Relaxed structures: Co3NiSi8

In Co3NiSi8, one Si atom in 16 was replaced by Al, Ge or In. All runs used one cell of 24 atoms, in which the atoms and the lattice relaxed.

Al substituting for Si in Co3NiSi8 (Pm-3m), 1 in 16, relaxed in PBE (VASP):
{"group": "R3m", "cell": {"a": 7.618, "c": 18.645}, "sites": [["Al", "3a", 0, 0, 0.6255], ["Co", "9b", 0.0001, 0.5001, 0.5], ["Co", "9b", 0.0072, 0.5036, 0.0009], ["Ni", "3a", 0, 0, 0], ["Ni", "3a", 0, 0, 0.4976], ["Si", "3a", 0, 0, 0.1262], ["Si", "3a", 0, 0, 0.3738], ["Si", "3a", 0, 0, 0.8737], ["Si", "9b", 0.0026, 0.5013, 0.8756], ["Si", "9b", 0.0036, 0.5018, 0.3752], ["Si", "9b", 0.168, 0.336, 0.9579], ["Si", "9b", 0.1683, 0.3366, 0.4581]]}

Ge substituting for Si in Co3NiSi8 (Pm-3m), 1 in 16, relaxed in PBE (VASP):
{"group": "R3m", "cell": {"a": 7.617, "c": 18.663}, "sites": [["Co", "9b", 0.0005, 0.5002, 0.5002], ["Co", "9b", 0.0043, 0.5022, 0.0006], ["Ge", "3a", 0, 0, 0.6252], ["Ni", "3a", 0, 0, 0.4978], ["Ni", "3a", 0, 0, 0.9999], ["Si", "3a", 0, 0, 0.1261], ["Si", "3a", 0, 0, 0.3736], ["Si", "3a", 0, 0, 0.874], ["Si", "9b", 0.0058, 0.5029, 0.8747], ["Si", "9b", 0.1667, 0.3334, 0.7095], ["Si", "9b", 0.1681, 0.3361, 0.958], ["Si", "9b", 0.1683, 0.3366, 0.458]]}

In substituting for Si in Co3NiSi8 (Pm-3m), 1 in 16, relaxed in PBE (VASP):
{"group": "R3m", "cell": {"a": 7.684, "c": 18.805}, "sites": [["Co", "9b", 0.1671, 0.3342, 0.833], ["Co", "9b", 0.1745, 0.349, 0.331], ["In", "3a", 0, 0, 0.3761], ["Ni", "3a", 0, 0, 0.0004], ["Ni", "3a", 0, 0, 0.5071], ["Si", "3a", 0, 0, 0.1263], ["Si", "3a", 0, 0, 0.627], ["Si", "3a", 0, 0, 0.8739], ["Si", "9b", 0.0026, 0.5013, 0.3753], ["Si", "9b", 0.003, 0.5015, 0.6229], ["Si", "9b", 0.0044, 0.5022, 0.875], ["Si", "9b", 0.1717, 0.3434, 0.4592]]}
